Computed properties of Ba5In (P4/mmm)

This crystal was built from Ba5Ga (P4/mmm) by replacing Ga by In.

How was it computed?
The geometry is from r2SCAN (VASP, 520 eV cutoff) under symmetry constraints. Single-point runs followed with the hybrid HSE06 (VASP). Values from PBEsol (VASP) and the machine-learned potential PET-OMat-S follow a separate relaxation.

Computing times, on virtual CPUs of a shared Intel Xeon server
Method | k-points | One run
r2SCAN (VASP) | 9×9×2 | 3 min on 6 CPUs
PBEsol (VASP) | 9×9×2 | 2.8 min on 2 CPUs
TPSS (VASP) | 9×9×2 | 36 min on 2 CPUs
HSE06 (VASP) | 8×8×2 | 9.7 min on 16 CPUs
HSEsol (VASP) | 8×8×2 | 9.4 min on 16 CPUs
PET-OMat-S | n/a | under 1 s on 1 CPU
One run is the wall time to compute the 6-atom cell from scratch, at fixed geometry with those k-points, plus any analysis of its bands, orbitals and charges, which differs between methods. HSE06 (VASP) takes its exact exchange from every second k-point along each axis. HSEsol (VASP) takes its exact exchange from every second k-point along each axis.

HSE06 tends to make a metal's bands too wide and its moments too large, so a GGA is often nearer to measurement. The density of states is a broadened average over interpolated bands, and can be 20% or more from the value at the Fermi level itself.

Where are the atoms?
The crystal is tetragonal, P4/mmm (No. 123), with a = 4.343 Å, c = 18.134 Å. Its sites are In 1d (1/2, 1/2, 1/2); Ba 1a (0, 0, 0), 2g (0, 0, 0.3915), 2h (1/2, 1/2, 0.1913).

What is known of its stability?
At 0 K, PET-OMat-S finds no imaginary vibration in a supercell of 24 atoms.

What does the calculation predict?
Property | r2SCAN | HSE06 | PBEsol | PET-OMat-S
Formation energy (eV/atom) | −0.171 | n/a | −0.142 | −0.153
Volume per atom (Å³) | 57.01 | n/a | 50.85 | 56.08
Bulk modulus (GPa) | 10 | n/a | 10 | 10
Density of states at E_F (states/eV per atom) | 1.43 | 0.99 | 1.50 | n/a
Shear modulus (GPa) | 5 | n/a | 7 | 7
Debye temperature from elasticity (K) | 100 | n/a | 112 | 117

It has no band gap in r2SCAN. It has none in HSE06 or HSEsol either.